Relaxed structures: Al3Ga4N4P3

In Al3Ga4N4P3, every P atom was replaced by As or Sb. Each began in the structure of Al3Ga4N4P3, and the atoms and the lattice relaxed within its symmetry.

Al3Ga4N4P3 (Imm2), relaxed in r2SCAN (VASP):
{"group": "Imm2", "cell": {"a": 3.481, "b": 3.483, "c": 33.763}, "sites": [["Al", "2b", 0, 0.5, 0.1603], ["Al", "2b", 0, 0.5, 0.4236], ["Al", "2b", 0, 0.5, 0.8358], ["Ga", "2b", 0, 0.5, 0.0111], ["Ga", "2b", 0, 0.5, 0.2777], ["Ga", "2b", 0, 0.5, 0.5733], ["Ga", "2b", 0, 0.5, 0.7183], ["N", "2a", 0, 0, 0.0421], ["N", "2a", 0, 0, 0.1883], ["N", "2a", 0, 0, 0.3078], ["N", "2a", 0, 0, 0.748], ["P", "2a", 0, 0, 0.4674], ["P", "2a", 0, 0, 0.6166], ["P", "2a", 0, 0, 0.8797]]}

Al3Ga4N4P3 (Imm2), relaxed in PBEsol (VASP):
{"group": "Imm2", "cell": {"a": 3.473, "b": 3.476, "c": 33.795}, "sites": [["Al", "2b", 0, 0.5, 0.1605], ["Al", "2b", 0, 0.5, 0.4236], ["Al", "2b", 0, 0.5, 0.8353], ["Ga", "2b", 0, 0.5, 0.0116], ["Ga", "2b", 0, 0.5, 0.2775], ["Ga", "2b", 0, 0.5, 0.5732], ["Ga", "2b", 0, 0.5, 0.7183], ["N", "2a", 0, 0, 0.0422], ["N", "2a", 0, 0, 0.1886], ["N", "2a", 0, 0, 0.3073], ["N", "2a", 0, 0, 0.748], ["P", "2a", 0, 0, 0.4677], ["P", "2a", 0, 0, 0.6166], ["P", "2a", 0, 0, 0.8795]]}

Al3Ga4N4As3 (Imm2), relaxed in r2SCAN (VASP):
{"group": "Imm2", "cell": {"a": 3.542, "b": 3.548, "c": 34.277}, "sites": [["Al", "2b", 0, 0.5, 0.1636], ["Al", "2b", 0, 0.5, 0.4225], ["Al", "2b", 0, 0.5, 0.8317], ["As", "2a", 0, 0, 0.4678], ["As", "2a", 0, 0, 0.6184], ["As", "2a", 0, 0, 0.8772], ["Ga", "2b", 0, 0.5, 0.0135], ["Ga", "2b", 0, 0.5, 0.2762], ["Ga", "2b", 0, 0.5, 0.5735], ["Ga", "2b", 0, 0.5, 0.7192], ["N", "2a", 0, 0, 0.0433], ["N", "2a", 0, 0, 0.1906], ["N", "2a", 0, 0, 0.3048], ["N", "2a", 0, 0, 0.7478]]}

Al3Ga4N4As3 (Imm2), relaxed in PBEsol (VASP):
{"group": "Imm2", "cell": {"a": 3.52, "b": 3.539, "c": 34.523}, "sites": [["Al", "2b", 0, 0.5, 0.1643], ["Al", "2b", 0, 0.5, 0.4225], ["Al", "2b", 0, 0.5, 0.8309], ["As", "2a", 0, 0, 0.4679], ["As", "2a", 0, 0, 0.6183], ["As", "2a", 0, 0, 0.8768], ["Ga", "2b", 0, 0.5, 0.0144], ["Ga", "2b", 0, 0.5, 0.2759], ["Ga", "2b", 0, 0.5, 0.5733], ["Ga", "2b", 0, 0.5, 0.7192], ["N", "2a", 0, 0, 0.0435], ["N", "2a", 0, 0, 0.1909], ["N", "2a", 0, 0, 0.3044], ["N", "2a", 0, 0, 0.7477]]}

Al3Ga4N4As3 (Imm2), held on the lattice of Al3Ga4N4P3, relaxed in r2SCAN (VASP):
{"group": "Imm2", "cell": {"a": 3.481, "b": 3.483, "c": 33.758}, "sites": [["Al", "2a", 0, 0, 0.1638], ["Al", "2a", 0, 0, 0.4225], ["Al", "2a", 0, 0, 0.8314], ["As", "2b", 0, 0.5, 0.4679], ["As", "2b", 0, 0.5, 0.6185], ["As", "2b", 0, 0.5, 0.8771], ["Ga", "2a", 0, 0, 0.0137], ["Ga", "2a", 0, 0, 0.2761], ["Ga", "2a", 0, 0, 0.5733], ["Ga", "2a", 0, 0, 0.7191], ["N", "2b", 0, 0.5, 0.0434], ["N", "2b", 0, 0.5, 0.1906], ["N", "2b", 0, 0.5, 0.3048], ["N", "2b", 0, 0.5, 0.7477]]}

Al3Ga4N4As3 (Imm2), held on the lattice of Al3Ga4N4P3, relaxed in PBEsol (VASP):
{"group": "Imm2", "cell": {"a": 3.473, "b": 3.476, "c": 33.798}, "sites": [["Al", "2b", 0, 0.5, 0.1646], ["Al", "2b", 0, 0.5, 0.4224], ["Al", "2b", 0, 0.5, 0.8304], ["As", "2a", 0, 0, 0.4682], ["As", "2a", 0, 0, 0.6186], ["As", "2a", 0, 0, 0.8767], ["Ga", "2b", 0, 0.5, 0.0146], ["Ga", "2b", 0, 0.5, 0.2758], ["Ga", "2b", 0, 0.5, 0.5732], ["Ga", "2b", 0, 0.5, 0.7191], ["N", "2a", 0, 0, 0.0436], ["N", "2a", 0, 0, 0.191], ["N", "2a", 0, 0, 0.3042], ["N", "2a", 0, 0, 0.7477]]}
